Relaxed structures: BaHgTe2

In BaHgTe2, every Hg atom was replaced by Be or Sn. Each began in the structure of BaHgTe2, and the atoms and the lattice relaxed within its symmetry.

BaHgTe2 (R-3m), unstable to distortion according to a learned potential, relaxed in PBEsol (VASP):
{"group": "R-3m", "cell": {"a": 4.671, "c": 21.992}, "sites": [["Ba", "3a", 0, 0, 0], ["Hg", "3b", 0, 0, 0.5], ["Te", "6c", 0, 0, 0.2366]]}

BaSnTe2 (R-3m), held on the lattice of BaHgTe2, relaxed in PBEsol (VASP):
{"group": "R-3m", "cell": {"a": 4.671, "c": 21.992}, "sites": [["Ba", "3a", 0, 0, 0], ["Sn", "3b", 0, 0, 0.5], ["Te", "6c", 0, 0, 0.2417]]}
